Relaxed structures: Ag5Cu4

Films of Ag5Cu4 with (010) faces were cut to different thicknesses. Each has the bulk's composition, and bare surfaces. Indices refer to the conventional cell of the ordered crystal (C2/m). On the tetragonal axes of the simpler crystal in which Cu and Ag aren't told apart, (010) is of the type {110}. The in-plane lattice was held at the bulk's, and all atoms relaxed.

Ag5Cu4 (Fmmm), relaxed in PBEsol:
{"group": "Fmmm", "cell": {"a": 4.01, "b": 4.024, "c": 31.916}, "sites": [["Ag", "4a", 0, 0, 0], ["Ag", "8i", 0, 0, 0.129], ["Ag", "8i", 0, 0, 0.4356], ["Cu", "8i", 0, 0, 0.228], ["Cu", "8i", 0, 0, 0.316]]}

The (010) surface of Ag5Cu4 (Fmmm), 4.0 Å film, relaxed in r2SCAN:
18
Lattice="16.2399 0.0371 0 -0.5129 4.0123 0 0 0 15.0205" pbc="T T F"
Ag 2.101 0.27 6.535
Cu 8.64 1.104 6.475
Ag 11.792 1.504 6.478
Ag -0.256 2.006 6.53
Ag 3.935 2.545 6.478
Cu 7.087 2.945 6.475
Ag 13.626 3.779 6.535
Cu 5.961 0.764 6.622
Cu 9.766 3.285 6.622
Cu 10.022 1.279 8.398
Cu 5.705 2.77 8.398
Ag 0 0 8.49
Ag 4.192 0.539 8.542
Cu 7.343 0.939 8.545
Ag 13.882 1.773 8.486
Ag 1.845 2.276 8.486
Cu 8.384 3.11 8.545
Ag 11.535 3.51 8.542

The (010) surface of Ag5Cu4 (Fmmm), 4.0 Å film, relaxed in PBEsol:
18
Lattice="16.0838 0.0351 0 -0.5084 3.977 0 0 0 15.0205" pbc="T T F"
Ag 2.068 0.266 6.543
Cu 8.568 1.095 6.484
Ag 11.708 1.494 6.492
Ag -0.254 1.989 6.539
Ag 3.867 2.519 6.492
Cu 7.007 2.917 6.484
Ag 13.508 3.746 6.543
Cu 5.875 0.753 6.62
Cu 9.701 3.259 6.62
Cu 9.955 1.27 8.4
Cu 5.621 2.742 8.4
Ag 0 0 8.481
Ag 4.121 0.53 8.528
Cu 7.262 0.929 8.536
Ag 13.762 1.758 8.478
Ag 1.813 2.254 8.478
Cu 8.314 3.083 8.536
Ag 11.454 3.482 8.528

The (010) surface of Ag5Cu4 (Fmmm), 6.1 Å film, relaxed in r2SCAN:
27
Lattice="16.2399 0.0371 0 -0.5129 4.0123 0 0 0 17.0409" pbc="T T F"
Ag 2.081 0.263 6.497
Cu 8.679 1.111 6.544
Ag 11.787 1.51 6.465
Ag -0.256 2.006 6.509
Ag 3.94 2.539 6.465
Cu 7.048 2.938 6.544
Ag 13.646 3.786 6.497
Cu 5.935 0.756 6.593
Cu 9.792 3.294 6.593
Ag 0 0 8.52
Ag 4.102 0.52 8.52
Cu 7.31 0.933 8.52
Cu 10.112 1.296 8.52
Ag 13.91 1.78 8.52
Ag 1.817 2.269 8.52
Cu 5.615 2.753 8.52
Cu 8.417 3.116 8.52
Ag 11.625 3.529 8.52
Cu 5.935 0.756 10.448
Cu 9.792 3.294 10.448
Ag 2.081 0.263 10.544
Cu 8.679 1.111 10.497
Ag -0.256 2.006 10.532
Cu 7.048 2.938 10.497
Ag 13.646 3.786 10.544
Ag 11.787 1.51 10.575
Ag 3.94 2.539 10.575

The (010) surface of Ag5Cu4 (Fmmm), 6.1 Å film, relaxed in PBEsol:
27
Lattice="16.0838 0.0351 0 -0.5084 3.977 0 0 0 17.0409" pbc="T T F"
Ag 2.044 0.259 6.519
Ag 11.712 1.5 6.491
Ag -0.254 1.989 6.532
Ag 3.863 2.512 6.491
Ag 13.531 3.753 6.519
Cu 5.846 0.745 6.602
Cu 8.605 1.101 6.554
Cu 6.971 2.911 6.554
Cu 9.73 3.267 6.602
Ag 0 0 8.52
Ag 4.04 0.513 8.52
Cu 7.23 0.923 8.52
Cu 10.039 1.286 8.52
Ag 13.787 1.764 8.52
Ag 1.788 2.248 8.52
Cu 5.537 2.726 8.52
Cu 8.345 3.089 8.52
Ag 11.535 3.499 8.52
Cu 5.846 0.745 10.439
Cu 9.73 3.267 10.439
Ag 2.044 0.259 10.522
Cu 8.605 1.101 10.487
Ag -0.254 1.989 10.509
Cu 6.971 2.911 10.487
Ag 13.531 3.753 10.522
Ag 11.712 1.5 10.55
Ag 3.863 2.512 10.55

The (010) surface of Ag5Cu4 (Fmmm), 8.1 Å film, relaxed in r2SCAN:
36
Lattice="16.2399 0.0371 0 -0.5129 4.0123 0 0 0 19.0614" pbc="T T F"
Ag 11.802 1.508 6.444
Ag 3.925 2.542 6.444
Ag 2.072 0.267 6.458
Ag -0.256 2.006 6.47
Ag 13.655 3.783 6.458
Cu 5.93 0.759 6.621
Cu 8.671 1.108 6.615
Cu 7.056 2.941 6.615
Cu 9.797 3.291 6.621
Ag 0 0 8.492
Ag 4.064 0.522 8.495
Cu 10.173 1.298 8.519
Ag 13.939 1.781 8.477
Ag 1.788 2.268 8.477
Cu 5.554 2.751 8.519
Ag 11.663 3.528 8.495
Cu 7.259 0.929 8.589
Cu 8.468 3.121 8.589
Cu 5.81 0.745 10.542
Cu 8.725 1.115 10.473
Cu 7.002 2.935 10.473
Cu 9.917 3.304 10.542
Ag 2.045 0.262 10.585
Ag 11.92 1.521 10.567
Ag -0.256 2.006 10.57
Ag 3.807 2.528 10.567
Ag 13.682 3.787 10.585
Cu 7.312 0.935 12.447
Cu 10.053 1.285 12.44
Cu 5.674 2.765 12.44
Cu 8.415 3.114 12.447
Ag 0 0 12.592
Ag 4.181 0.536 12.618
Ag 13.912 1.776 12.604
Ag 1.815 2.273 12.604
Ag 11.546 3.514 12.618

The (010) surface of Ag5Cu4 (Fmmm), 8.1 Å film, relaxed in PBEsol:
36
Lattice="16.0838 0.0351 0 -0.5084 3.977 0 0 0 19.0614" pbc="T T F"
Ag 2.033 0.261 6.488
Ag 11.73 1.498 6.478
Ag -0.254 1.989 6.498
Ag 3.846 2.514 6.478
Ag 13.542 3.751 6.488
Cu 5.838 0.747 6.638
Cu 8.599 1.099 6.632
Cu 6.977 2.913 6.632
Cu 9.738 3.265 6.638
Ag 0 0 8.501
Ag 3.996 0.513 8.506
Cu 10.103 1.289 8.527
Ag 13.821 1.766 8.488
Ag 1.755 2.246 8.488
Cu 5.473 2.723 8.527
Ag 11.579 3.499 8.506
Cu 7.181 0.919 8.592
Cu 8.395 3.094 8.592
Cu 5.727 0.734 10.534
Cu 8.649 1.105 10.47
Cu 6.926 2.907 10.47
Cu 9.849 3.278 10.534
Ag 2.009 0.258 10.574
Ag 11.833 1.511 10.555
Ag -0.254 1.989 10.56
Ag 3.742 2.502 10.555
Ag 13.567 3.754 10.574
Cu 7.231 0.925 12.43
Cu 9.992 1.277 12.423
Cu 5.583 2.735 12.423
Cu 8.345 3.087 12.43
Ag 0 0 12.564
Ag 4.1 0.525 12.584
Ag 13.796 1.762 12.573
Ag 1.779 2.25 12.573
Ag 11.476 3.487 12.584
